Relaxed structures: Co3Cu2

Films of Co3Cu2 with (001) faces were cut to different thicknesses. Each has the bulk's composition, and bare surfaces. Indices refer to the conventional cell of the ordered crystal (Immm). On the cubic axes of the simpler crystal in which Co and Cu aren't told apart, (001) is of the type {110}. The in-plane lattice was held at the bulk's, and all atoms relaxed.

The (001) surface of Co3Cu2 (Immm), 6.1 Å film, spin-polarized, relaxed in LDA (VASP):
5
Lattice="3.5128 0 0 0 2.4348 0 0 0 17.8851" pbc="T T F"
Co 1.756 1.217 6.651
Cu 0 0 7.692
Co 1.756 1.217 8.943
Cu 0 0 10.193
Co 1.756 1.217 11.234

The (001) surface of Co3Cu2 (Immm), 12.1 Å film, spin-polarized, relaxed in LDA (VASP):
10
Lattice="3.5128 0 0 0 2.4348 0 0 0 23.9437" pbc="T T F"
Co 1.756 1.217 6.664
Cu 0 0 7.688
Co 1.756 1.217 8.94
Cu 0 0 10.146
Co 1.756 1.217 11.39
Co 0 0 12.554
Cu 1.756 1.217 13.798
Co 0 0 15.003
Cu 1.756 1.217 16.255
Co 0 0 17.279

The (001) surface of Co3Cu2 (Immm), 18.2 Å film, spin-polarized, relaxed in LDA (VASP):
15
Lattice="3.5128 0 0 0 2.4348 0 0 0 30.0022" pbc="T T F"
Co 1.756 1.217 6.661
Cu 0 0 7.686
Co 1.756 1.217 8.938
Cu 0 0 10.145
Co 1.756 1.217 11.387
Co 0 0 12.555
Cu 1.756 1.217 13.793
Co 0 0 15.001
Cu 1.756 1.217 16.21
Co 0 0 17.447
Co 1.756 1.217 18.616
Cu 0 0 19.858
Co 1.756 1.217 21.065
Cu 0 0 22.316
Co 1.756 1.217 23.341
